Relaxed structures: Y4Ru3Ni

Films of Y4Ru3Ni with (100) faces were cut to different thicknesses. Each has the bulk's composition, and bare surfaces. Indices refer to the conventional cell of the ordered crystal (I4/mmm). On the cubic axes of the simpler crystal in which Ni and Ru aren't told apart, (100) is of the type {110}. The in-plane lattice was held at the bulk's, and all atoms relaxed.

Y4Ru3Ni (I4/mmm), relaxed in PBEsol:
{"group": "I4/mmm", "cell": {"a": 4.743, "c": 13.375}, "sites": [["Ni", "2a", 0, 0, 0], ["Ru", "2b", 0, 0, 0.5], ["Ru", "4e", 0, 0, 0.2504], ["Y", "8g", 0, 0.5, 0.1254]]}

The (100) surface of Y4Ru3Ni (I4/mmm), 4.7 Å film, relaxed in r2SCAN:
16
Lattice="13.528 0 0 0 4.7932 0 0 0 15.3714" pbc="T T F"
Y 5.147 0 6.196
Y 8.381 0 6.196
Y 1.596 0 6.319
Y 11.932 0 6.319
Ni 6.764 2.397 6.857
Ru 0 2.397 7.019
Ru 3.278 2.397 7.203
Ru 10.25 2.397 7.203
Ru 3.486 0 8.168
Ru 10.042 0 8.168
Ru 6.764 0 8.352
Ni 0 0 8.514
Y 5.168 2.397 9.052
Y 8.36 2.397 9.052
Y 1.617 2.397 9.176
Y 11.911 2.397 9.176

The (100) surface of Y4Ru3Ni (I4/mmm), 4.7 Å film, relaxed in PBEsol:
16
Lattice="13.3747 0 0 0 4.7428 0 0 0 15.3714" pbc="T T F"
Y 5.076 0 6.215
Y 8.299 0 6.215
Y 1.589 0 6.32
Y 11.785 0 6.32
Ni 6.687 2.371 6.89
Ru 0 2.371 7.024
Ru 3.241 2.371 7.174
Ru 10.134 2.371 7.174
Ru 3.446 0 8.197
Ru 9.928 0 8.197
Ru 6.687 0 8.348
Ni 0 0 8.481
Y 5.098 2.371 9.051
Y 8.277 2.371 9.051
Y 1.611 2.371 9.156
Y 11.763 2.371 9.156

The (100) surface of Y4Ru3Ni (I4/mmm), 7.1 Å film, relaxed in r2SCAN:
24
Lattice="13.528 0 0 0 4.7932 0 0 0 17.7428" pbc="T T F"
Y 1.672 0 6.407
Y 11.856 0 6.407
Y 5.035 0 6.486
Y 8.493 0 6.486
Ru 0 2.397 6.602
Ru 3.315 2.397 6.63
Ru 10.213 2.397 6.63
Ni 6.764 2.397 6.742
Ni 0 0 8.871
Ru 3.377 0 8.871
Ru 6.764 0 8.871
Ru 10.151 0 8.871
Y 1.666 2.397 8.871
Y 5.049 2.397 8.871
Y 8.479 2.397 8.871
Y 11.862 2.397 8.871
Ni 6.764 2.397 11.001
Ru 0 2.397 11.14
Ru 3.315 2.397 11.113
Ru 10.213 2.397 11.113
Y 1.672 0 11.336
Y 5.035 0 11.257
Y 8.493 0 11.257
Y 11.856 0 11.336

The (100) surface of Y4Ru3Ni (I4/mmm), 7.1 Å film, relaxed in PBEsol:
24
Lattice="13.3747 0 0 0 4.7428 0 0 0 17.7428" pbc="T T F"
Y 1.657 0 6.422
Y 11.717 0 6.422
Y 4.977 0 6.504
Y 8.398 0 6.504
Ru 0 2.371 6.642
Ru 3.267 2.371 6.672
Ru 10.107 2.371 6.672
Ni 6.687 2.371 6.76
Ni 0 0 8.871
Ru 3.349 0 8.871
Ru 6.687 0 8.871
Ru 10.026 0 8.871
Y 1.646 2.371 8.871
Y 4.996 2.371 8.871
Y 8.378 2.371 8.871
Y 11.728 2.371 8.871
Ni 6.687 2.371 10.982
Ru 0 2.371 11.101
Ru 3.267 2.371 11.07
Ru 10.107 2.371 11.07
Y 4.977 0 11.239
Y 8.398 0 11.239
Y 1.657 0 11.321
Y 11.717 0 11.321

The (100) surface of Y4Ru3Ni (I4/mmm), 9.5 Å film, relaxed in r2SCAN:
32
Lattice="13.528 0 0 0 4.7932 0 0 0 20.1142" pbc="T T F"
Y 1.68 0 6.416
Y 11.848 0 6.416
Y 5.046 0 6.452
Y 8.482 0 6.452
Ru 3.303 2.397 6.642
Ru 10.225 2.397 6.642
Ru 0 2.397 6.655
Ni 6.764 2.397 6.748
Ni 0 0 8.741
Ru 6.764 0 8.697
Ru 3.383 0 8.803
Ru 10.145 0 8.803
Y 1.678 2.397 8.887
Y 5.055 2.397 8.872
Y 8.473 2.397 8.872
Y 11.849 2.397 8.887
Y 1.709 0 11.242
Y 5.085 0 11.227
Y 8.442 0 11.227
Y 11.819 0 11.242
Ru 3.381 2.397 11.312
Ru 10.147 2.397 11.312
Ru 0 2.397 11.417
Ni 6.764 2.397 11.373
Ni 0 0 13.367
Ru 3.461 0 13.472
Ru 6.764 0 13.459
Ru 10.067 0 13.472
Y 1.718 2.397 13.663
Y 5.084 2.397 13.698
Y 8.444 2.397 13.698
Y 11.81 2.397 13.663

The (100) surface of Y4Ru3Ni (I4/mmm), 9.5 Å film, relaxed in PBEsol:
32
Lattice="13.3747 0 0 0 4.7428 0 0 0 20.1142" pbc="T T F"
Y 1.662 0 6.436
Y 11.713 0 6.436
Y 4.981 0 6.473
Y 8.394 0 6.473
Ru 0 2.371 6.711
Ru 3.251 2.371 6.713
Ru 10.123 2.371 6.713
Ni 6.687 2.371 6.79
Ni 0 0 8.726
Ru 6.687 0 8.687
Ru 3.353 0 8.798
Ru 10.022 0 8.798
Y 1.655 2.371 8.913
Y 5 2.371 8.889
Y 8.375 2.371 8.889
Y 11.72 2.371 8.913
Y 1.688 0 11.225
Y 5.032 0 11.201
Y 8.342 0 11.201
Y 11.687 0 11.225
Ru 3.334 2.371 11.316
Ru 10.04 2.371 11.316
Ru 0 2.371 11.427
Ni 6.687 2.371 11.388
Ni 0 0 13.324
Ru 3.436 0 13.401
Ru 6.687 0 13.404
Ru 9.938 0 13.401
Y 1.707 2.371 13.642
Y 11.668 2.371 13.642
Y 5.026 2.371 13.679
Y 8.349 2.371 13.679

The (100) surface of Y4Ru3Ni (I4/mmm), 11.9 Å film, relaxed in r2SCAN:
40
Lattice="13.528 0 0 0 4.7932 0 0 0 22.4856" pbc="T T F"
Y 1.68 0 6.39
Y 11.848 0 6.39
Y 5.042 0 6.456
Y 8.486 0 6.456
Ru 0 2.397 6.624
Ru 3.313 2.397 6.613
Ru 10.215 2.397 6.613
Ni 6.764 2.397 6.748
Ni 0 0 8.742
Ru 6.764 0 8.729
Ru 3.379 0 8.813
Ru 10.149 0 8.813
Y 1.683 2.397 8.857
Y 5.053 2.397 8.863
Y 8.475 2.397 8.863
Y 11.845 2.397 8.857
Y 1.689 0 11.243
Y 5.065 0 11.243
Y 8.463 0 11.243
Y 11.839 0 11.243
Ru 0 2.397 11.243
Ru 3.376 2.397 11.243
Ni 6.764 2.397 11.243
Ru 10.152 2.397 11.243
Y 1.683 2.397 13.629
Y 5.053 2.397 13.623
Y 8.475 2.397 13.623
Y 11.845 2.397 13.629
Ni 0 0 13.744
Ru 3.379 0 13.673
Ru 10.149 0 13.673
Ru 6.764 0 13.756
Ni 6.764 2.397 15.737
Ru 0 2.397 15.862
Ru 3.313 2.397 15.873
Ru 10.215 2.397 15.873
Y 5.042 0 16.029
Y 8.486 0 16.029
Y 1.68 0 16.096
Y 11.848 0 16.096

The (100) surface of Y4Ru3Ni (I4/mmm), 11.9 Å film, relaxed in PBEsol:
40
Lattice="13.3747 0 0 0 4.7428 0 0 0 22.4856" pbc="T T F"
Y 1.664 0 6.422
Y 11.71 0 6.422
Y 4.981 0 6.491
Y 8.394 0 6.491
Ru 0 2.371 6.687
Ru 3.268 2.371 6.692
Ru 10.106 2.371 6.692
Ni 6.687 2.371 6.797
Ni 0 0 8.744
Ru 6.687 0 8.745
Ru 3.348 0 8.828
Ru 10.026 0 8.828
Y 1.66 2.371 8.887
Y 5 2.371 8.89
Y 8.375 2.371 8.89
Y 11.715 2.371 8.887
Y 1.667 0 11.243
Y 5.009 0 11.243
Y 8.366 0 11.243
Y 11.708 0 11.243
Ru 0 2.371 11.243
Ru 3.331 2.371 11.243
Ni 6.687 2.371 11.243
Ru 10.044 2.371 11.243
Y 1.66 2.371 13.599
Y 5 2.371 13.596
Y 8.375 2.371 13.596
Y 11.715 2.371 13.599
Ni 0 0 13.741
Ru 3.348 0 13.658
Ru 6.687 0 13.74
Ru 10.026 0 13.658
Ni 6.687 2.371 15.689
Ru 0 2.371 15.798
Ru 3.268 2.371 15.794
Ru 10.106 2.371 15.794
Y 4.981 0 15.994
Y 8.394 0 15.994
Y 1.664 0 16.064
Y 11.71 0 16.064
